CoNiCuIn (F-43m)

CoNiCuIn was derived from CoNiCuAl (F-43m; itself made from Co2NiAl by substitution) by replacing Al by In.

Method
Structure relaxed by PBEsol in the program Quantum ESPRESSO. Relaxed separately: the machine-learned potential MACE-MPA-0, r2SCAN (GPAW) and RPBE (VASP).

Computing times, on virtual CPUs of a shared server
Method | k-points | One run
PBEsol (Quantum ESPRESSO) | 11×11×11 | 1.8 min on 8 CPUs
RPBE (VASP) | 11×11×11 | not given
r2SCAN (GPAW) | 11×11×11 | not given
MACE-MPA-0 | n/a | under 1 s on 1 CPU
One run is the wall time to compute the 4-atom cell from scratch, at fixed geometry with those k-points, plus any analysis of its bands, orbitals and charges, which differs between methods.

A machine-learned potential finds that this structure, once disturbed, distorts and gains at least 31 meV per atom. The density of states is a broadened average over interpolated bands, and can be 20% or more from the value at the Fermi level itself. The Fermi velocity is from interpolated bands, which at times puts it 10 to 20% too low. The spins were started parallel, and another order may lie lower.

Structure
{"space_group": "F-43m (No. 216)", "abc_angstrom": [5.897, 5.897, 5.897], "angles": [90, 90, 90], "sites": [["In", "4a", 0, 0, 0], ["Co", "4d", 0.25, 0.25, 0.75], ["Ni", "4b", 0, 0, 0.5], ["Cu", "4c", 0.25, 0.25, 0.25]]}

Properties
Property | PBEsol | MACE-MPA-0 | r2SCAN | RPBE
Formation energy (eV/atom) | 0.153 | 0.157 | n/a | 0.159
Spin moment per atom (μB) | 0.34 | n/a | 0.52 | 0.41
Volume per atom (Å³) | 12.82 | 13.51 | n/a | 14.11
Density of states at E_F (states/eV per atom) | 1.42 | n/a | 0.63 | 1.42
Mean Fermi velocity (10⁵ m/s) | 2.1 | n/a | 5.5 | 2.4

It has no band gap in PBEsol, and the states at the Fermi level are mainly Co d and Ni d.

Stability
At 0 K, MACE-MPA-0 finds almost no stiffness against one strain. In PBEsol it is unstable against its elements.